Relaxed structures: MnZn3

Biaxial strain was applied to MnZn3 in the (100) plane. Positive strain is tensile. The atoms and the rest of the lattice relaxed, so that the only stress is the imposed one.

MnZn3 (P4/mmm), spin-polarized, relaxed in PBE (GPAW):
{"group": "P4/mmm", "cell": {"a": 3.879, "c": 3.662}, "sites": [["Mn", "1a", 0, 0, 0], ["Zn", "1c", 0.5, 0.5, 0], ["Zn", "2e", 0, 0.5, 0.5]]}

MnZn3 (P4/mmm), +0.75% biaxial strain in the (100) plane, spin-polarized, relaxed in PBE (GPAW):
{"group": "Pmmm", "cell": {"a": 3.691, "b": 3.855, "c": 3.906}, "sites": [["Mn", "1a", 0, 0, 0], ["Zn", "1d", 0.5, 0, 0.5], ["Zn", "1f", 0.5, 0.5, 0], ["Zn", "1g", 0, 0.5, 0.5]]}

MnZn3 (P4/mmm), +1.5% biaxial strain in the (100) plane, spin-polarized, relaxed in PBE (GPAW):
{"group": "Pmmm", "cell": {"a": 3.719, "b": 3.833, "c": 3.936}, "sites": [["Mn", "1a", 0, 0, 0], ["Zn", "1d", 0.5, 0, 0.5], ["Zn", "1f", 0.5, 0.5, 0], ["Zn", "1g", 0, 0.5, 0.5]]}

MnZn3 (P4/mmm), +2.25% biaxial strain in the (100) plane, spin-polarized, relaxed in PBE (GPAW):
{"group": "Pmmm", "cell": {"a": 3.746, "b": 3.808, "c": 3.965}, "sites": [["Mn", "1a", 0, 0, 0], ["Zn", "1d", 0.5, 0, 0.5], ["Zn", "1f", 0.5, 0.5, 0], ["Zn", "1g", 0, 0.5, 0.5]]}

MnZn3 (P4/mmm), +2.25% biaxial strain in the (100) plane, other dimensions held, spin-polarized, relaxed in PBE (GPAW):
{"group": "Pmmm", "cell": {"a": 3.746, "b": 3.877, "c": 3.965}, "sites": [["Mn", "1a", 0, 0, 0], ["Zn", "1d", 0.5, 0, 0.5], ["Zn", "1f", 0.5, 0.5, 0], ["Zn", "1g", 0, 0.5, 0.5]]}
